Relaxed structures: Ge2Si

The amount of Al in Ge2Si was varied, by putting it in place of one Si atom in cells of 36, 24 and 12 atoms. In each cell the atoms and the lattice relaxed.

Al substituting for Si in Ge2Si (C2/m), 8.33% Al, relaxed in PBEsol (GPAW):
36
Lattice="-4.1705 -5.9467 -5.0845 -4.1705 5.9467 -5.0845 4.788 0 -10.1868" pbc="T T T"
Ge -1.766 -1.987 -17.164
Ge -1.766 1.987 -17.164
Al -4.786 0 -15.473
Si -0.553 -1.968 -15.083
Si -0.553 1.968 -15.083
Ge -1.143 -3.943 -13.83
Ge -1.141 0 -13.795
Ge -1.143 3.943 -13.83
Ge -3.56 0 -13.351
Ge 2.429 0 -12.057
Ge -4.124 -1.979 -12.029
Ge -4.124 1.979 -12.029
Ge -0.008 -3.937 -11.656
Ge -0.008 3.937 -11.656
Ge 0.006 0 -11.616
Si -0.606 -1.982 -10.396
Si -7.183 0 -10.382
Si -0.606 1.982 -10.396
Si 3.632 0 -9.968
Si -2.924 -1.998 -9.947
Si -2.924 1.998 -9.947
Ge -3.554 -3.974 -8.712
Ge -3.556 0 -8.735
Ge -3.554 3.974 -8.712
Ge 0.597 -1.989 -8.301
Ge -5.983 0 -8.301
Ge 0.597 1.989 -8.301
Ge 0.006 0 -6.972
Ge -2.42 0 -6.553
Ge -2.392 -3.968 -6.537
Ge -2.392 3.968 -6.537
Si -3.015 -1.982 -5.297
Si -3.015 1.982 -5.297
Si 1.176 0 -4.876
Ge -1.801 -1.985 -3.21
Ge -1.801 1.985 -3.21

Al substituting for Si in Ge2Si (C2/m), 12.5% Al, relaxed in PBEsol (GPAW):
24
Lattice="-2.3876 3.9682 5.0701 2.3876 3.9682 -5.0701 -10.8038 -3.9682 -5.0982" pbc="T T T"
Ge -6.58 2.007 -6.958
Ge -9.008 -2.011 -6.573
Ge -9.008 2.011 -6.573
Al -9.644 0 -5.309
Si -3.05 1.985 -5.275
Si -5.373 1.978 -4.87
Si 1.247 3.968 -4.854
Ge -5.941 0 -3.598
Ge -6.017 3.968 -3.65
Ge -8.354 0 -3.218
Ge -1.821 1.992 -3.2
Ge -8.442 3.968 -3.223
Ge -2.361 0 -1.858
Ge -8.967 1.961 -1.887
Ge -2.455 3.968 -1.881
Ge -4.873 3.968 -1.472
Ge -4.785 0 -1.434
Si -12.013 0 -0.26
Si -5.438 1.983 -0.205
Si -7.76 1.99 0.2
Si -1.236 3.968 0.168
Ge -1.779 1.999 1.44
Ge -1.779 5.938 1.44
Ge -4.209 1.976 1.871

Al substituting for Si in Ge2Si (C2/m), 25% Al, relaxed in PBEsol (GPAW):
12
Lattice="6.6034 -1.971 -0.0013 -2.4011 3.9455 5.0988 -2.421 -4.0044 5.1356" pbc="T T T"
Ge 2.374 -0.018 1.891
Ge 1.788 -2.003 3.235
Ge -0.594 1.992 3.604
Ge -0.628 -2.047 3.65
Si -1.244 -4.001 4.914
Al -1.253 0.001 4.906
Si 2.95 -2.011 5.33
Si 3.049 1.958 5.323
Ge 2.391 -3.987 6.58
Ge 2.423 -0.023 6.58
Ge 0.01 -0.037 7.028
Ge -0.579 -2.004 8.359
